Crystal record: RbKFe2F8 (Pmmn)

The starting structure is that of RbFeF4 (P21212), with the Rb on one of its sites replaced by K.

VASP relaxed the atoms and the lattice in PBE+U, with PBE PAW potentials (F, K_sv, Fe_pv, Rb_sv), a 520 eV cutoff, Gaussian smearing of 0.05 eV, U = 5.3 eV on Fe d and 3×3×4 k-points along the computed cell's own vectors. r2SCAN was run once at that geometry, with no U, from the same starting spins. The spins are collinear and spin–orbit coupling is left out, so no moment has an orbital part. An atom's moment is the part within a sphere round it, so the atoms' moments needn't add up to the cell's. In a test, such moments on V to Ni lay typically 0.2 to 0.4 μB from measured ordered moments. In a test, a search of spin orders like the one below ended with antiparallel spins for three in four known antiferromagnets, and with parallel ones for seven in eight ferromagnets.

Computing times, on virtual CPUs of a shared server
Method | k-points | Work | Runs | Total CPU time
PBE+U (VASP) | 3×3×4 | 1 cell of 24 atoms, relaxed | 6 | 3.2 h
r2SCAN (VASP) | 3×3×4 | 1 cell of 24 atoms, fixed geometry | 1 | 79 min
A total includes any relaxation, mostly from another method's geometry, and further runs for band edges, spin states, other properties or references, whose cells and meshes can differ.

The atoms moved far, or the cell changed much in shape, as it relaxed. So its bonds may not be those of the starting structure. The relaxed crystal lies within 0.1 Å of the higher symmetry P4/nmm. In a test of crystals so near a higher symmetry, about one in twenty had stopped over 1 meV per atom short of its minimum. The PBE+U formation energy is against the pure elements, each relaxed by the same method but with no U on Fe. It includes the fitted corrections of Wang et al. (2021) that the Materials Project uses: −0.462 eV for each F and −2.256 eV for each Fe. In a test on known compounds, such values lay typically 0.05 eV per atom from measured enthalpies, and over 0.18 in one case of ten. It doesn't show whether the crystal is stable against other compounds.

The crystal is orthorhombic (Pmmn). Its 24-atom cell in fractional coordinates:
a, b, c = 7.765, 7.767, 6.201 Å; α, β, γ = 90°, 90°, 90°
F 0.5 0.2458 0.0816
F 0.7414 0 0.9197
F 0 0.2542 0.9184
F 0.6999 0.6999 0.7093
F 0.2586 0 0.9197
F 0.8001 0.8001 0.2907
F 0.3001 0.3001 0.7093
F 0.7586 0.5 0.0803
F 0.3001 0.6999 0.7093
F 0 0.7458 0.9184
F 0.1999 0.1999 0.2907
F 0.5 0.7542 0.0816
F 0.1999 0.8001 0.2907
F 0.2414 0.5 0.0803
F 0.6999 0.3001 0.7093
F 0.8001 0.1999 0.2907
K 0 0 0.5375
K 0.5 0.5 0.4625
Fe 0.75 0.75 0
Fe 0.25 0.25 0
Fe 0.75 0.25 0
Fe 0.25 0.75 0
Rb 0.5 0 0.4998
Rb 0 0.5 0.5002

Spin moments in μB, in the same order of atoms:
PBE+U: 0.00 0.00 0.00 0.11 0.00 0.11 0.11 0.00 −0.11 0.00 0.11 0.00 −0.11 0.00 −0.11 −0.11 0.00 0.00 4.40 4.40 −4.40 −4.40 0.00 0.00
r2SCAN: 0.00 0.00 0.00 0.14 0.00 0.14 0.14 0.00 −0.14 0.00 0.14 0.00 −0.14 0.00 −0.14 −0.14 0.00 0.00 4.25 4.25 −4.25 −4.25 0.00 0.00

Net spin moment of the 24-atom cell: PBE+U gives 0.00 μB, r2SCAN gives 0.00 μB
Formation energy: PBE+U gives −2.853 eV/atom
Volume: PBE+U gives 15.58 Å³ per atom

In PBE+U the state given has antiparallel spins that cancel, and a gap at the computed k-points. Its spins started with sizes of 5 μB on Fe. The crystal was first relaxed from a start with parallel spins, and two other patterns of signs were then tried at that geometry. The lower lay 59 meV per atom of Fe below the first state, so it was relaxed in its turn and is the one given. The first had parallel spins, with a net moment of 20.00 μB for this cell. An order that wasn't tried may lie lower. The relaxation kept the symmetry of the atoms and their starting spins. Any distortions of under 0.02 Å were then averaged out. The crystal started in the space group P21212 and ended in Pmmn. That change may belong to this one state at 0 K, and need not be seen in a sample.